Crystal record: PdPt2Ni (Pmmm)

PdPt2Ni was derived from CoPt2Ni (Pmmm; itself made from CoPt by substitution) by replacing Co by Pd.

PBE: plane-wave DFT (Quantum ESPRESSO), gave the structure
SevenNet-l3i5: machine-learned potential, relaxed for itself
revTPSS: meta-GGA DFT (VASP), at the PBE geometry
optB88-vdW: plane-wave DFT (VASP), relaxed for itself

Computing times, on virtual CPUs of a shared server
Method | k-points | One run
PBE (Quantum ESPRESSO) | 14×11×7 | 2 min on 8 CPUs
optB88-vdW (VASP) | 14×11×7 | not given
revTPSS (VASP) | 14×11×7 | not given
SevenNet-l3i5 | n/a | under 1 s on 1 CPU
One run is the wall time to compute the 4-atom cell from scratch, at fixed geometry with those k-points, plus any analysis of its bands, orbitals and charges, which differs between methods.

The density of states is a broadened average over interpolated bands, and can be 20% or more from the value at the Fermi level itself. The Fermi velocity is from interpolated bands, which at times puts it 10 to 20% too low. The spins were started parallel, and another order may lie lower.

data_PdPt2Ni
_symmetry_space_group_name_H-M 'Pmmm'
_symmetry_Int_Tables_number 47
_cell_length_a 2.748
_cell_length_b 3.808
_cell_length_c 5.534
_cell_angle_alpha 90
_cell_angle_beta 90
_cell_angle_gamma 90
loop_
_atom_site_label
_atom_site_fract_x
_atom_site_fract_y
_atom_site_fract_z
Pd1 0 0 0
Ni1 0 0 0.5
Pt1 0.5 0.5 0.2605

At 0 K, SevenNet-l3i5 finds no imaginary vibration in a supercell of 64 atoms.

Property | Method and value
Formation energy (eV/atom) | PBE gives −0.039, SevenNet-l3i5 gives 0.000, optB88-vdW gives −0.041
Spin moment per atom (μB) | PBE gives 0.43, revTPSS gives 0.44, optB88-vdW gives 0.36
Volume per atom (Å³) | PBE gives 14.48, SevenNet-l3i5 gives 14.52, optB88-vdW gives 14.52
Bulk modulus (GPa) | SevenNet-l3i5 gives 222
Density of states at E_F (states/eV per atom) | PBE gives 1.57, revTPSS gives 1.35, optB88-vdW gives 1.65
Mean Fermi velocity (10⁵ m/s) | PBE gives 2.7, revTPSS gives 2.9, optB88-vdW gives 2.6

It has no band gap in PBE, and the states at the Fermi level are mainly Pt d, Ni d and Pd d. Local-orbital PBE in the program CP2K has no result, as it didn't converge within the allowed steps.